Relaxed structures: Bi3Te2Se

Biaxial strain was applied to Bi3Te2Se in the (0001) plane. Positive strain is tensile. The atoms and the rest of the lattice relaxed, so that the only stress is the imposed one.

Bi3Te2Se (P3m1), -1% biaxial strain in the (0001) plane, relaxed in PBE+D3(BJ) (VASP):
{"group": "P3m1", "cell": {"a": 4.318, "c": 23.599}, "sites": [["Bi", "1a", 0, 0, 0.4563], ["Bi", "1a", 0, 0, 0.7102], ["Bi", "1b", "1/3", "2/3", 0.1226], ["Bi", "1b", "1/3", "2/3", 0.8838], ["Bi", "1c", "2/3", "1/3", 0.2966], ["Bi", "1c", "2/3", "1/3", 0.5298], ["Se", "1a", 0, 0, 0.9468], ["Se", "1b", "1/3", "2/3", 0.3609], ["Te", "1a", 0, 0, 0.2118], ["Te", "1b", "1/3", "2/3", 0.6349], ["Te", "1c", "2/3", "1/3", 0.0486], ["Te", "1c", "2/3", "1/3", 0.7977]]}

Bi3Te2Se (P3m1), -0.5% biaxial strain in the (0001) plane, relaxed in PBE+D3(BJ) (VASP):
{"group": "P3m1", "cell": {"a": 4.339, "c": 23.466}, "sites": [["Bi", "1a", 0, 0, 0.4563], ["Bi", "1a", 0, 0, 0.7102], ["Bi", "1b", "1/3", "2/3", 0.1225], ["Bi", "1b", "1/3", "2/3", 0.884], ["Bi", "1c", "2/3", "1/3", 0.2966], ["Bi", "1c", "2/3", "1/3", 0.5298], ["Se", "1a", 0, 0, 0.9468], ["Se", "1b", "1/3", "2/3", 0.3608], ["Te", "1a", 0, 0, 0.2118], ["Te", "1b", "1/3", "2/3", 0.6349], ["Te", "1c", "2/3", "1/3", 0.0485], ["Te", "1c", "2/3", "1/3", 0.7978]]}

Bi3Te2Se (P3m1), +0.5% biaxial strain in the (0001) plane, relaxed in PBE+D3(BJ) (VASP):
{"group": "P3m1", "cell": {"a": 4.383, "c": 23.2}, "sites": [["Bi", "1a", 0, 0, 0.4562], ["Bi", "1a", 0, 0, 0.7102], ["Bi", "1b", "1/3", "2/3", 0.1223], ["Bi", "1b", "1/3", "2/3", 0.8843], ["Bi", "1c", "2/3", "1/3", 0.2967], ["Bi", "1c", "2/3", "1/3", 0.5296], ["Se", "1a", 0, 0, 0.9468], ["Se", "1b", "1/3", "2/3", 0.3606], ["Te", "1a", 0, 0, 0.2118], ["Te", "1b", "1/3", "2/3", 0.6351], ["Te", "1c", "2/3", "1/3", 0.0484], ["Te", "1c", "2/3", "1/3", 0.798]]}

Bi3Te2Se (P3m1), +1% biaxial strain in the (0001) plane, relaxed in PBE+D3(BJ) (VASP):
{"group": "P3m1", "cell": {"a": 4.405, "c": 23.076}, "sites": [["Bi", "1a", 0, 0, 0.4561], ["Bi", "1a", 0, 0, 0.7104], ["Bi", "1b", "1/3", "2/3", 0.1222], ["Bi", "1b", "1/3", "2/3", 0.8845], ["Bi", "1c", "2/3", "1/3", 0.2968], ["Bi", "1c", "2/3", "1/3", 0.5294], ["Se", "1a", 0, 0, 0.9467], ["Se", "1b", "1/3", "2/3", 0.3604], ["Te", "1a", 0, 0, 0.2118], ["Te", "1b", "1/3", "2/3", 0.6353], ["Te", "1c", "2/3", "1/3", 0.0485], ["Te", "1c", "2/3", "1/3", 0.798]]}

Bi3Te2Se (P3m1), +1% biaxial strain in the (0001) plane, other dimensions held, relaxed in PBE+D3(BJ) (VASP):
{"group": "P3m1", "cell": {"a": 4.405, "c": 23.322}, "sites": [["Bi", "1a", 0, 0, 0.4565], ["Bi", "1a", 0, 0, 0.7105], ["Bi", "1b", "1/3", "2/3", 0.1227], ["Bi", "1b", "1/3", "2/3", 0.8839], ["Bi", "1c", "2/3", "1/3", 0.2965], ["Bi", "1c", "2/3", "1/3", 0.5293], ["Se", "1a", 0, 0, 0.9457], ["Se", "1b", "1/3", "2/3", 0.3598], ["Te", "1a", 0, 0, 0.2119], ["Te", "1b", "1/3", "2/3", 0.6359], ["Te", "1c", "2/3", "1/3", 0.0494], ["Te", "1c", "2/3", "1/3", 0.7978]]}
